MgGeAl2In2Se8 (Cm)

This crystal was derived from MgGeIn4S8 (R3m) by replacing 50% of the In by Al in an ordered pattern, then replacing S by Se.

How was it computed?
r2SCAN: meta-GGA DFT (VASP), gave the structure
PBEsol: plane-wave DFT (VASP), relaxed for itself
MACE-MPA-0: machine-learned potential, relaxed for itself

Computing times, on virtual CPUs of a shared AMD EPYC server
Method | k-points | One run
r2SCAN (VASP) | 6×6×6 | 8.1 min on 16 CPUs
PBEsol (VASP) | 6×6×6 | 3.7 min on 16 CPUs
MACE-MPA-0 | n/a | 1.2 s on 1 CPU
One run is the wall time to compute the 14-atom cell from scratch, at fixed geometry with those k-points, plus any analysis of its bands, orbitals and charges, which differs between methods.

The density of states is a broadened average over interpolated bands, and can be 20% or more from the value at the Fermi level itself.

Where are the atoms?
The crystal is monoclinic (Cm). Its primitive cell in extended XYZ format, in Å:
14
Lattice="3.9854 2.301 6.3387 -3.9273 2.2807 6.3094 0.0115 -4.5415 6.3094" pbc="T T T"
Mg -3.902 -2.253 12.63
Se -0.056 -0.032 7.084
Se 0.153 0.089 16.399
Se 1.959 -0.934 13.452
Se 0.171 2.163 13.452
Se -1.815 -1.048 13.389
Se -1.959 1.046 10.099
Se -0.074 -2.22 10.099
Se 2.002 1.156 10.154
Ge 0.059 0.034 11.837
Al 0.005 0.003 4.514
Al -2.033 -1.174 8.576
In 2.038 -1.135 8.613
In 0.036 2.332 8.613

What does the calculation predict?
Property | r2SCAN | PBEsol | MACE-MPA-0
Formation energy (eV/atom) | −0.765 | −0.621 | −0.640
Volume per atom (Å³) | 24.40 | 24.10 | 25.09
Bulk modulus (GPa) | n/a | n/a | 54
Density of states within 0.4 eV of E_F (states/eV per atom) | 0.09 | 0.13 | n/a

It has no band gap in r2SCAN, and the states at the Fermi level are mainly Se p and Ge s.

What is known of its stability?
At 0 K, MACE-MPA-0 finds no imaginary vibration at the zone centre.